Computed properties of Ni2AuGa (Pmma)

The starting structure is a calculated one from the Alexandria database (agm005643740).

How was it computed?
We optimised the atoms and lattice with plane-wave r2SCAN in our DFT code, keeping the symmetry. We then ran the hybrid HSE06 (our DFT code) on the result. For comparison we relaxed it with PBEsol (our DFT code) and the machine-learned potential MACE-MPA-0.

Computing times, on virtual CPUs of a shared AMD EPYC server
Method | k-points | One run
r2SCAN (our DFT code) | 6×13×6 | 76 s on 1 CPU
r2SCAN (VASP) | 6×13×6 | not given
PBEsol (our DFT code) | 6×13×6 | 53 s on 1 CPU
TM (VASP) | 6×13×6 | not given
r2SCAN (our DFT code, second run) | 6×13×6 | 50 s on 1 CPU
HSE06 (our DFT code) | 6×12×6 | 48 s on 8 CPUs
HSEsol (our DFT code) | 6×12×6 | 51 s on 8 CPUs
MACE-MPA-0 | n/a | under 1 s on 1 CPU
One run is the wall time to compute the 8-atom cell from scratch, at fixed geometry with those k-points, plus any analysis of its bands, orbitals and charges, which differs between methods.

The properties listed below are for a state with no moment on Ni. HSE06 tends to make a metal's bands too wide and its moments too large, so a GGA is often nearer to measurement. The density of states is a broadened average over interpolated bands, and can be 20% or more from the value at the Fermi level itself.

Where are the atoms?
The crystal is orthorhombic (Pmma). Its primitive cell in POSCAR format:
Ni2AuGa
1.0
5.93 0 0
0 2.8109 0
0 0 6.1848
Ni Ga Au
4 2 2
Direct
0.527 0 0.2172
0.473 0 0.7828
0.973 0 0.2172
0.027 0 0.7828
0.75 0.5 0.9744
0.25 0.5 0.0256
0.75 0.5 0.5191
0.25 0.5 0.4809

What does the calculation predict?
Property | r2SCAN | HSE06 | PBEsol | MACE-MPA-0
Formation energy (eV/atom) | −0.185 | n/a | −0.239 | −0.207
Volume per atom (Å³) | 12.89 | n/a | 12.72 | 13.32
Bulk modulus (GPa) | n/a | n/a | 188 | 150
Density of states at E_F (states/eV per atom) | 0.51 | 0.37 | 0.53 | n/a
Shear modulus (GPa) | n/a | n/a | 48 | 40
Debye temperature from elasticity (K) | n/a | n/a | 281 | 260
Highest phonon at Γ (cm⁻¹) | n/a | n/a | 262 | 217

It has no band gap in r2SCAN, and the states at the Fermi level are mainly Ni d. It has none in HSE06 or HSEsol either.

What is known of its stability?
At 0 K, PBEsol finds no imaginary vibration at the zone centre.